Relaxed structures: Cu2B2SSe3

In Cu2B2SSe3, every B atom was replaced by Al, Ga or In. Each began in the structure of Cu2B2SSe3, and the atoms and the lattice relaxed within its symmetry.

Cu2B2SSe3 (P1), relaxed in r2SCAN (VASP):
16
Lattice="-5.4062 -2.6286 0.0713 -2.9657 2.5879 -4.5447 2.4009 -5.2161 -4.6365" pbc="T T T"
Cu -2.378 -2.831 -8.539
S -4.054 -4.09 -7.723
B -5.513 -2.851 -7.359
Se -1.819 -1.256 -6.843
B -3.454 -5.348 -6.327
B -3.465 -0.154 -6.233
Se 0.391 -4.054 -5.953
Se -5.025 -1.468 -5.848
Cu -1.383 -2.767 -5.093
Se -3.046 -4.325 -4.529
Se -3.021 0.931 -4.521
Cu -4.659 -2.674 -3.817
Se -1.058 -1.43 -3.184
B -2.661 -0.154 -2.791
S -4.25 -1.13 -2.213
Cu -3.812 -2.588 -0.507

Cu2B2SSe3 (P1), relaxed in PBEsol (Quantum ESPRESSO):
16
Lattice="-5.3812 -2.6012 0.0556 -2.9652 2.5621 -4.5139 2.3779 -5.1637 -4.59" pbc="T T T"
Cu -2.393 -2.805 -8.476
S -4.055 -4.051 -7.678
B -5.508 -2.823 -7.311
Se -1.831 -1.254 -6.792
B -3.456 -5.292 -6.285
B -3.465 -0.152 -6.189
Se 0.37 -4.014 -5.894
Se -5.023 -1.453 -5.802
Cu -1.391 -2.738 -5.049
Se -3.049 -4.274 -4.495
Se -3.015 0.933 -4.493
Cu -4.644 -2.644 -3.792
Se -1.057 -1.412 -3.166
B -2.657 -0.153 -2.774
S -4.237 -1.125 -2.204
Cu -3.794 -2.56 -0.518

Cu2Al2SSe3 (P1), relaxed in PBEsol (Quantum ESPRESSO):
16
Lattice="-6.0833 -2.7458 -0.1254 -3.5215 2.7308 -4.9671 2.5432 -5.4764 -4.8512" pbc="T T T"
Cu -2.998 -3.001 -9.179
S -4.745 -4.291 -8.62
Al -6.502 -2.929 -8.078
Se -2.308 -1.554 -7.394
Al -4.134 -5.627 -6.855
Al -4.139 -0.139 -6.787
Se -6.022 -1.497 -6.194
Se 0.103 -4.276 -6.077
Cu -1.733 -2.881 -5.514
Se -3.599 -4.242 -4.953
Se -3.574 1.266 -4.935
Cu -5.387 -2.774 -4.256
Se -1.165 -1.48 -3.685
Al -3.073 -0.168 -3.083
S -4.866 -1.459 -2.5
Cu -4.313 -2.709 -0.683

Cu2Ga2SSe3 (P1), relaxed in PBEsol (Quantum ESPRESSO):
16
Lattice="-6.1037 -2.7536 -0.1257 -3.5342 2.7406 -4.9817 2.5528 -5.4933 -4.8638" pbc="T T T"
Cu -3.005 -3.004 -9.212
S -4.744 -4.297 -8.678
Ga -6.532 -2.935 -8.093
Se -2.321 -1.59 -7.412
Ga -4.151 -5.644 -6.868
Ga -4.153 -0.137 -6.807
Se -6.05 -1.5 -6.182
Se 0.083 -4.285 -6.069
Cu -1.744 -2.888 -5.527
Se -3.609 -4.225 -4.962
Se -3.588 1.302 -4.952
Cu -5.405 -2.788 -4.267
Se -1.156 -1.485 -3.72
Ga -3.078 -0.162 -3.098
S -4.879 -1.497 -2.508
Cu -4.323 -2.721 -0.687

Cu2In2SSe3 (P1), relaxed in PBEsol (Quantum ESPRESSO):
16
Lattice="-6.3884 -2.846 -0.1585 -3.7267 2.8437 -5.1842 2.654 -5.6875 -5.0271" pbc="T T T"
Cu -3.182 -3.114 -9.565
S -4.938 -4.438 -9.15
In -6.88 -3.015 -8.422
Se -2.462 -1.784 -7.697
In -4.384 -5.843 -7.133
In -4.377 -0.137 -7.077
Se -6.432 -1.536 -6.305
Se -0.013 -4.439 -6.156
Cu -1.85 -2.987 -5.741
Se -3.804 -4.215 -5.161
Se -3.782 1.503 -5.151
Cu -5.68 -2.877 -4.447
Se -1.15 -1.533 -3.993
In -3.228 -0.169 -3.235
S -5.119 -1.696 -2.616
Cu -4.523 -2.817 -0.735
